Relaxed structures: Sn3Ge2Si3

One point defect at a time was put into Sn3Ge2Si3: Si-on-Sn antisite (site 2 of 3); Ge-on-Sn antisite (site 2 of 3). The perfect cell has 32 atoms. Its lattice was held, and the atoms relaxed.

Sn3Ge2Si3 (Pmm2), relaxed in BEEF-vdW (VASP):
{"group": "Pmm2", "cell": {"a": 4.21, "b": 4.273, "c": 12.111}, "sites": [["Ge", "1a", 0, 0, 0.7427], ["Ge", "1b", 0, 0.5, 0.6263], ["Si", "1a", 0, 0, 0.2593], ["Si", "1c", 0.5, 0, 0.8541], ["Si", "1d", 0.5, 0.5, 0.5152], ["Sn", "1b", 0, 0.5, 0.1343], ["Sn", "1c", 0.5, 0, 0.3884], ["Sn", "1d", 0.5, 0.5, 0.9798]]}

Sn3Ge2Si3 (Pmm2), relaxed in rSCAN (VASP):
{"group": "Pmm2", "cell": {"a": 4.162, "b": 4.216, "c": 11.913}, "sites": [["Ge", "1a", 0, 0, 0.7427], ["Ge", "1b", 0, 0.5, 0.627], ["Si", "1a", 0, 0, 0.2588], ["Si", "1c", 0.5, 0, 0.8541], ["Si", "1d", 0.5, 0.5, 0.5158], ["Sn", "1b", 0, 0.5, 0.1331], ["Sn", "1c", 0.5, 0, 0.3882], ["Sn", "1d", 0.5, 0.5, 0.9803]]}

Sn3Ge2Si3 (Pmm2), relaxed in WC (SIESTA):
{"group": "Pmm2", "cell": {"a": 4.167, "b": 4.23, "c": 11.955}, "sites": [["Ge", "1a", 0, 0, 0.7429], ["Ge", "1b", 0, 0.5, 0.6267], ["Si", "1a", 0, 0, 0.2587], ["Si", "1c", 0.5, 0, 0.8546], ["Si", "1d", 0.5, 0.5, 0.5152], ["Sn", "1b", 0, 0.5, 0.1334], ["Sn", "1c", 0.5, 0, 0.3881], ["Sn", "1d", 0.5, 0.5, 0.9803]]}

A neutral Si-on-Sn antisite (site 2 of 3) in Sn3Ge2Si3 (Pmm2), 32-atom cell, relaxed in r2SCAN (VASP):
{"group": "Fmm2", "cell": {"a": 8.414, "b": 16.622, "c": 23.785}, "sites": [["Ge", "4a", 0, 0, 0.0633], ["Ge", "4a", 0, 0, 0.564], ["Ge", "8b", 0.25, 0.25, 0.1224], ["Ge", "8c", 0, 0.2499, 0.0632], ["Ge", "8d", 0.2495, 0, 0.1218], ["Si", "4a", 0, 0, 0.3165], ["Si", "8b", 0.25, 0.25, 0.3798], ["Si", "8c", 0, 0.1235, 0.0063], ["Si", "8c", 0, 0.1246, 0.5079], ["Si", "8d", 0.2348, 0, 0.3745], ["Si", "16e", 0.2473, 0.124, 0.1785], ["Sn", "4a", 0, 0, 0.8162], ["Sn", "8c", 0, 0.1183, 0.2449], ["Sn", "8c", 0, 0.1259, 0.74], ["Sn", "8c", 0, 0.2489, 0.317], ["Sn", "16e", 0.2471, 0.1232, 0.4426]]}

A neutral Si-on-Sn antisite (site 2 of 3) in Sn3Ge2Si3 (Pmm2), 32-atom cell, relaxed in PBEsol (VASP):
{"group": "Fmm2", "cell": {"a": 8.407, "b": 16.579, "c": 23.676}, "sites": [["Ge", "4a", 0, 0, 0.4367], ["Ge", "4a", 0, 0, 0.9359], ["Ge", "8b", 0.25, 0.25, 0.3777], ["Ge", "8c", 0, 0.2499, 0.4367], ["Ge", "8d", 0.2494, 0, 0.3783], ["Si", "4a", 0, 0, 0.1835], ["Si", "8b", 0.25, 0.25, 0.1203], ["Si", "8c", 0, 0.1236, 0.4937], ["Si", "8c", 0, 0.1246, 0.992], ["Si", "8d", 0.2347, 0, 0.1255], ["Si", "16e", 0.2471, 0.124, 0.3215], ["Sn", "4a", 0, 0, 0.6835], ["Sn", "8c", 0, 0.1183, 0.2552], ["Sn", "8c", 0, 0.1256, 0.7602], ["Sn", "8c", 0, 0.2492, 0.1831], ["Sn", "16e", 0.247, 0.1231, 0.0573]]}

A neutral Si-on-Sn antisite (site 2 of 3) in Sn3Ge2Si3 (Pmm2), 32-atom cell, relaxed in BEEF-vdW (VASP):
{"group": "Fmm2", "cell": {"a": 8.546, "b": 16.841, "c": 24.221}, "sites": [["Ge", "4a", 0, 0, 0.0629], ["Ge", "4a", 0, 0, 0.5637], ["Ge", "8b", 0.25, 0.25, 0.1225], ["Ge", "8c", 0, 0.2499, 0.0629], ["Ge", "8d", 0.2494, 0, 0.1218], ["Si", "4a", 0, 0, 0.3171], ["Si", "8b", 0.25, 0.25, 0.3799], ["Si", "8c", 0, 0.1234, 0.0059], ["Si", "8c", 0, 0.1246, 0.5076], ["Si", "8d", 0.2336, 0, 0.3744], ["Si", "16e", 0.2471, 0.1239, 0.1787], ["Sn", "4a", 0, 0, 0.8166], ["Sn", "8c", 0, 0.1181, 0.245], ["Sn", "8c", 0, 0.1258, 0.7397], ["Sn", "8c", 0, 0.2492, 0.3175], ["Sn", "16e", 0.2468, 0.1232, 0.4426]]}

A neutral Si-on-Sn antisite (site 2 of 3) in Sn3Ge2Si3 (Pmm2), 32-atom cell, relaxed in rSCAN (VASP):
{"group": "Fmm2", "cell": {"a": 8.433, "b": 16.65, "c": 23.826}, "sites": [["Ge", "4a", 0, 0, 0.4367], ["Ge", "4a", 0, 0, 0.936], ["Ge", "8b", 0.25, 0.25, 0.3776], ["Ge", "8c", 0, 0.2499, 0.4367], ["Ge", "8d", 0.2495, 0, 0.3782], ["Si", "4a", 0, 0, 0.1833], ["Si", "8b", 0.25, 0.25, 0.1203], ["Si", "8c", 0, 0.1236, 0.4936], ["Si", "8c", 0, 0.1246, 0.992], ["Si", "8d", 0.2344, 0, 0.1255], ["Si", "16e", 0.2473, 0.124, 0.3215], ["Sn", "4a", 0, 0, 0.6838], ["Sn", "8c", 0, 0.1184, 0.2551], ["Sn", "8c", 0, 0.1257, 0.7599], ["Sn", "8c", 0, 0.249, 0.1832], ["Sn", "16e", 0.247, 0.1232, 0.0574]]}

A neutral Si-on-Sn antisite (site 2 of 3) in Sn3Ge2Si3 (Pmm2), 32-atom cell, relaxed in WC (SIESTA):
{"group": "Fmm2", "cell": {"a": 8.459, "b": 16.667, "c": 23.911}, "sites": [["Ge", "4a", 0, 0, 0.4369], ["Ge", "4a", 0, 0, 0.9361], ["Ge", "8b", 0.25, 0.25, 0.3775], ["Ge", "8c", 0, 0.2499, 0.4369], ["Ge", "8d", 0.2494, 0, 0.3781], ["Si", "4a", 0, 0, 0.1834], ["Si", "8b", 0.25, 0.25, 0.1203], ["Si", "8c", 0, 0.1236, 0.494], ["Si", "8c", 0, 0.1246, 0.9923], ["Si", "8d", 0.2345, 0, 0.1256], ["Si", "16e", 0.2471, 0.124, 0.3213], ["Sn", "4a", 0, 0, 0.6835], ["Sn", "8c", 0, 0.1184, 0.255], ["Sn", "8c", 0, 0.1256, 0.76], ["Sn", "8c", 0, 0.2492, 0.183], ["Sn", "16e", 0.2469, 0.1231, 0.0575]]}

A neutral Ge-on-Sn antisite (site 2 of 3) in Sn3Ge2Si3 (Pmm2), 32-atom cell, relaxed in r2SCAN (VASP):
{"group": "Fmm2", "cell": {"a": 8.414, "b": 16.622, "c": 23.785}, "sites": [["Ge", "4a", 0, 0, 0.0633], ["Ge", "4a", 0, 0, 0.3163], ["Ge", "4a", 0, 0, 0.5638], ["Ge", "8b", 0.25, 0.25, 0.1221], ["Ge", "8c", 0, 0.2499, 0.0632], ["Ge", "8d", 0.2496, 0, 0.1217], ["Si", "8b", 0.25, 0.25, 0.3798], ["Si", "8c", 0, 0.1238, 0.0066], ["Si", "8c", 0, 0.1247, 0.5079], ["Si", "8d", 0.2381, 0, 0.3756], ["Si", "16e", 0.248, 0.1242, 0.1782], ["Sn", "4a", 0, 0, 0.8164], ["Sn", "8c", 0, 0.1201, 0.2438], ["Sn", "8c", 0, 0.1257, 0.7401], ["Sn", "8c", 0, 0.2492, 0.3171], ["Sn", "16e", 0.2477, 0.1235, 0.4429]]}

A neutral Ge-on-Sn antisite (site 2 of 3) in Sn3Ge2Si3 (Pmm2), 32-atom cell, relaxed in PBEsol (VASP):
{"group": "Fmm2", "cell": {"a": 8.407, "b": 16.579, "c": 23.676}, "sites": [["Ge", "4a", 0, 0, 0.1837], ["Ge", "4a", 0, 0, 0.4366], ["Ge", "4a", 0, 0, 0.936], ["Ge", "8b", 0.25, 0.25, 0.3779], ["Ge", "8c", 0, 0.2499, 0.4367], ["Ge", "8d", 0.2495, 0, 0.3784], ["Si", "8b", 0.25, 0.25, 0.1202], ["Si", "8c", 0, 0.1239, 0.4934], ["Si", "8c", 0, 0.1247, 0.992], ["Si", "8d", 0.238, 0, 0.1245], ["Si", "16e", 0.2477, 0.1243, 0.3218], ["Sn", "4a", 0, 0, 0.6834], ["Sn", "8c", 0, 0.1202, 0.2562], ["Sn", "8c", 0, 0.1254, 0.7601], ["Sn", "8c", 0, 0.2495, 0.183], ["Sn", "16e", 0.2476, 0.1235, 0.057]]}

A neutral Ge-on-Sn antisite (site 2 of 3) in Sn3Ge2Si3 (Pmm2), 32-atom cell, relaxed in BEEF-vdW (VASP):
{"group": "Fmm2", "cell": {"a": 8.546, "b": 16.841, "c": 24.221}, "sites": [["Ge", "4a", 0, 0, 0.063], ["Ge", "4a", 0, 0, 0.3168], ["Ge", "4a", 0, 0, 0.5636], ["Ge", "8b", 0.25, 0.25, 0.1222], ["Ge", "8c", 0, 0.2499, 0.0629], ["Ge", "8d", 0.2496, 0, 0.1217], ["Si", "8b", 0.25, 0.25, 0.38], ["Si", "8c", 0, 0.1238, 0.0064], ["Si", "8c", 0, 0.1247, 0.5076], ["Si", "8d", 0.2382, 0, 0.3758], ["Si", "16e", 0.2479, 0.1242, 0.1782], ["Sn", "4a", 0, 0, 0.8168], ["Sn", "8c", 0, 0.1204, 0.2436], ["Sn", "8c", 0, 0.1256, 0.7397], ["Sn", "8c", 0, 0.2495, 0.3176], ["Sn", "16e", 0.2477, 0.1236, 0.443]]}

A neutral Ge-on-Sn antisite (site 2 of 3) in Sn3Ge2Si3 (Pmm2), 32-atom cell, relaxed in rSCAN (VASP):
{"group": "Fmm2", "cell": {"a": 8.433, "b": 16.65, "c": 23.826}, "sites": [["Ge", "4a", 0, 0, 0.1838], ["Ge", "4a", 0, 0, 0.4366], ["Ge", "4a", 0, 0, 0.9361], ["Ge", "8b", 0.25, 0.25, 0.3779], ["Ge", "8c", 0, 0.2499, 0.4367], ["Ge", "8d", 0.2496, 0, 0.3783], ["Si", "8b", 0.25, 0.25, 0.1203], ["Si", "8c", 0, 0.1238, 0.4933], ["Si", "8c", 0, 0.1247, 0.992], ["Si", "8d", 0.238, 0, 0.1245], ["Si", "16e", 0.2479, 0.1242, 0.3218], ["Sn", "4a", 0, 0, 0.6837], ["Sn", "8c", 0, 0.1202, 0.2561], ["Sn", "8c", 0, 0.1256, 0.7599], ["Sn", "8c", 0, 0.2493, 0.1831], ["Sn", "16e", 0.2477, 0.1235, 0.0571]]}

A neutral Ge-on-Sn antisite (site 2 of 3) in Sn3Ge2Si3 (Pmm2), 32-atom cell, relaxed in WC (SIESTA):
{"group": "Fmm2", "cell": {"a": 8.459, "b": 16.667, "c": 23.911}, "sites": [["Ge", "4a", 0, 0, 0.1836], ["Ge", "4a", 0, 0, 0.4368], ["Ge", "4a", 0, 0, 0.9362], ["Ge", "8b", 0.25, 0.25, 0.3778], ["Ge", "8c", 0, 0.2499, 0.4368], ["Ge", "8d", 0.2495, 0, 0.3782], ["Si", "8b", 0.25, 0.25, 0.1202], ["Si", "8c", 0, 0.1239, 0.4936], ["Si", "8c", 0, 0.1247, 0.9923], ["Si", "8d", 0.2383, 0, 0.1245], ["Si", "16e", 0.2477, 0.1243, 0.3216], ["Sn", "4a", 0, 0, 0.6835], ["Sn", "8c", 0, 0.1203, 0.2561], ["Sn", "8c", 0, 0.1255, 0.76], ["Sn", "8c", 0, 0.2496, 0.1829], ["Sn", "16e", 0.2477, 0.1235, 0.0571]]}
